Relaxed structures: TlGeI3

One point defect at a time was put into TlGeI3: Ge vacancy; Tl vacancy. The perfect cell has 40 atoms. Its lattice was held, and the atoms relaxed.

A neutral Ge vacancy in TlGeI3 (Pnma), 40-atom cell, relaxed in r2SCAN (our DFT code):
39
Lattice="0 -8.8138 0 10.4305 0 0 0 4.4069 16.3382" pbc="T T T"
I 8.642 -7.712 0.122
I 8.722 -3.305 0.094
Ge 3.33 -7.712 0.912
Ge 3.582 -3.305 1.107
I 5.401 -5.402 1.846
I 5.401 -1.208 1.846
Tl 9.691 -5.639 2.881
Tl 9.691 -0.972 2.881
I 2.295 -3.305 3.534
I 2.074 -7.712 3.617
I 7.406 1.102 4.551
I 7.388 -3.305 4.666
Tl 4.71 -5.663 5.324
Tl 4.71 -0.947 5.324
I 0.04 -5.24 6.357
I 0.04 -1.371 6.357
Ge 8.655 -3.305 6.983
I 3.545 -3.305 8.043
I 3.696 1.102 8.062
I 7.161 -5.25 8.218
I 7.161 -1.361 8.218
Ge 1.769 -5.499 9.201
Ge 1.769 -1.111 9.201
I 10.39 -3.305 10.04
I 10.342 1.102 9.985
Tl 5.73 -3.305 10.831
Tl 5.866 1.102 11.124
I 3.051 -5.517 11.687
I 3.051 -1.093 11.687
I 8.189 -1.122 12.816
I 8.189 3.325 12.816
Tl 0.488 1.102 13.366
Tl 0.509 -3.305 13.616
I 5.045 1.102 14.449
I 4.98 -3.305 14.585
Ge 6.899 -1.071 15.371
Ge 6.899 3.274 15.371
I 1.686 -1.207 16.226
I 1.686 3.41 16.226

A neutral Ge vacancy in TlGeI3 (Pnma), 40-atom cell, relaxed in PBEsol (our DFT code):
39
Lattice="0 -8.6444 0 10.0645 0 0 0 4.3222 16.0072" pbc="T T T"
I 8.423 -7.564 0.092
I 8.447 -3.242 0.101
Ge 3.346 -7.564 0.947
Ge 3.424 -3.242 0.989
I 5.256 -5.352 1.82
I 5.256 -1.131 1.82
Tl 9.42 -5.469 2.894
Tl 9.42 -1.014 2.894
I 2.163 -3.242 3.442
I 2.097 -7.564 3.527
I 7.158 1.081 4.448
I 7.227 -3.242 4.606
Tl 4.662 -5.465 5.315
Tl 4.662 -1.018 5.315
I 0.175 -5.329 6.237
I 0.175 -1.154 6.237
Ge 8.479 -3.242 7.116
I 3.375 -3.242 7.91
I 3.375 1.081 7.88
I 6.729 -5.323 8.131
I 6.729 -1.16 8.131
Ge 1.553 -5.413 8.893
Ge 1.553 -1.07 8.893
I 9.791 -3.242 9.824
I 9.816 1.081 9.758
Tl 5.568 -3.242 10.57
Tl 5.684 1.081 10.682
I 2.872 -5.398 11.451
I 2.872 -1.085 11.451
I 7.918 -1.079 12.533
I 7.918 3.24 12.533
Tl 0.585 1.081 13.046
Tl 0.615 -3.242 13.247
I 4.795 1.081 14.147
I 4.783 -3.242 14.228
Ge 6.658 -1.053 15.063
Ge 6.658 3.214 15.063
I 1.616 -1.096 15.915
I 1.616 3.257 15.915

A neutral Ge vacancy in TlGeI3 (Pnma), 40-atom cell, relaxed in LDA (CP2K):
39
Lattice="0 -8.5985 0 9.8959 0 0 0 4.2993 15.8875" pbc="T T T"
I 8.317 -7.524 0.091
I 8.324 -3.224 0.109
Ge 3.3 -7.524 0.953
Ge 3.371 -3.224 1.006
I 5.207 -5.344 1.825
I 5.207 -1.105 1.825
Tl 9.242 -5.431 2.861
Tl 9.242 -1.018 2.861
I 2.047 -7.524 3.524
I 2.107 -3.224 3.465
I 7.068 -3.224 4.525
I 7.037 1.075 4.457
Tl 4.519 -5.428 5.262
Tl 4.519 -1.02 5.262
I 0.193 -5.339 6.172
I 0.193 -1.11 6.172
Ge 8.317 -3.224 7.044
I 3.345 -3.224 7.84
I 3.343 1.075 7.822
I 6.568 -5.34 8.072
I 6.568 -1.109 8.072
Ge 1.522 -5.384 8.824
Ge 1.522 -1.065 8.824
I 9.611 1.075 9.691
I 9.599 -3.224 9.776
Tl 5.527 -3.224 10.483
Tl 5.618 1.075 10.612
I 2.849 -5.371 11.383
I 2.849 -1.078 11.383
I 7.813 -1.079 12.421
I 7.813 3.228 12.421
Tl 0.606 1.075 12.935
Tl 0.667 -3.224 13.13
I 4.681 1.075 14.047
I 4.679 -3.224 14.094
Ge 6.55 -1.053 14.941
Ge 6.55 3.202 14.941
I 1.574 -1.071 15.799
I 1.574 3.221 15.799

A neutral Tl vacancy in TlGeI3 (Pnma), 40-atom cell, relaxed in r2SCAN (our DFT code):
39
Lattice="0 -8.8138 0 10.4305 0 0 0 4.4069 16.3382" pbc="T T T"
I 8.723 -7.712 0.173
I 8.717 -3.305 0.15
Ge 3.568 -7.712 0.988
Ge 3.577 -3.305 0.958
I 5.406 -5.519 1.873
I 5.406 -1.092 1.873
Tl 9.956 -5.503 2.748
Tl 9.956 -1.107 2.748
I 2.251 -7.712 3.477
I 2.256 -3.305 3.514
I 7.46 1.102 4.628
I 7.404 -3.305 4.668
Tl 4.662 -5.512 5.409
Tl 4.662 -1.098 5.409
I 0.182 -5.602 6.276
I 0.182 -1.008 6.276
Ge 8.849 1.102 7.063
Ge 8.55 -3.305 7.252
I 3.418 -3.305 8.041
I 3.506 1.102 8.143
I 6.922 -5.401 8.257
I 6.922 -1.209 8.257
Ge 1.673 -5.549 9.214
Ge 1.673 -1.061 9.214
I 10.176 -3.305 9.991
I 10.214 1.102 10.015
Tl 5.636 -3.305 10.942
I 2.866 -5.498 11.702
I 2.866 -1.113 11.702
I 8.259 -1.105 12.864
I 8.259 3.308 12.864
Tl 0.517 -3.305 13.535
Tl 0.528 1.102 13.548
I 5.081 -3.305 14.479
I 5.09 1.102 14.492
Ge 6.957 -1.086 15.312
Ge 6.957 3.29 15.312
I 1.783 -1.089 16.205
I 1.783 3.293 16.205

A neutral Tl vacancy in TlGeI3 (Pnma), 40-atom cell, relaxed in PBEsol (our DFT code):
39
Lattice="0 -8.6444 0 10.0645 0 0 0 4.3222 16.0072" pbc="T T T"
I 8.453 -3.242 0.142
I 8.443 -7.564 0.166
Ge 3.428 -7.564 0.928
Ge 3.452 -3.242 0.885
I 5.273 -5.403 1.82
I 5.273 -1.08 1.82
Tl 9.556 -5.398 2.767
Tl 9.556 -1.086 2.767
I 2.158 -7.564 3.471
I 2.161 -3.242 3.467
I 7.179 -3.242 4.506
I 7.167 1.081 4.516
Tl 4.47 -5.403 5.25
Tl 4.47 -1.08 5.25
I 0.222 -5.426 6.178
I 0.222 -1.058 6.178
Ge 8.381 -3.242 7.072
Ge 8.425 1.081 7.052
I 3.372 -3.242 7.912
I 3.399 1.081 7.935
I 6.643 -5.365 8.07
I 6.643 -1.118 8.07
Ge 1.61 -5.425 8.978
Ge 1.61 -1.059 8.978
I 9.771 -3.242 9.798
I 9.796 1.081 9.816
Tl 5.525 -3.242 10.779
I 2.8 -5.393 11.494
I 2.8 -1.091 11.494
I 7.983 -1.09 12.564
I 7.983 3.251 12.564
Tl 0.553 -3.242 13.223
Tl 0.551 1.081 13.226
I 4.831 -3.242 14.192
I 4.846 1.081 14.18
Ge 6.703 -1.069 15.048
Ge 6.703 3.23 15.048
I 1.66 -1.077 15.887
I 1.66 3.238 15.887

A neutral Tl vacancy in TlGeI3 (Pnma), 40-atom cell, relaxed in LDA (CP2K):
39
Lattice="0 -8.5985 0 9.8959 0 0 0 4.2993 15.8875" pbc="T T T"
I 8.329 -3.224 0.131
I 8.322 -7.524 0.152
Ge 3.365 -7.524 0.936
Ge 3.389 -3.224 0.882
I 5.213 -5.375 1.816
I 5.213 -1.074 1.816
Tl 9.357 -5.367 2.757
Tl 9.357 -1.081 2.757
I 2.1 -7.524 3.47
I 2.106 -3.224 3.463
I 7.035 -3.224 4.452
I 7.032 1.075 4.46
Tl 4.364 -5.375 5.212
Tl 4.364 -1.073 5.212
I 0.254 -5.389 6.125
I 0.254 -1.06 6.125
Ge 8.237 -3.224 7.011
Ge 8.291 1.075 6.992
I 3.35 -3.224 7.852
I 3.388 1.075 7.876
I 6.514 -5.348 8.026
I 6.514 -1.101 8.026
Ge 1.598 -5.396 8.926
Ge 1.598 -1.053 8.926
I 9.593 -3.224 9.739
I 9.611 1.075 9.754
Tl 5.492 -3.224 10.705
I 2.791 -5.37 11.435
I 2.791 -1.079 11.435
I 7.849 -1.078 12.434
I 7.849 3.227 12.434
Tl 0.562 -3.224 13.113
Tl 0.567 1.075 13.122
I 4.723 1.075 14.05
I 4.71 -3.224 14.069
Ge 6.584 -1.066 14.917
Ge 6.584 3.215 14.917
I 1.6 -1.071 15.771
I 1.6 3.221 15.771
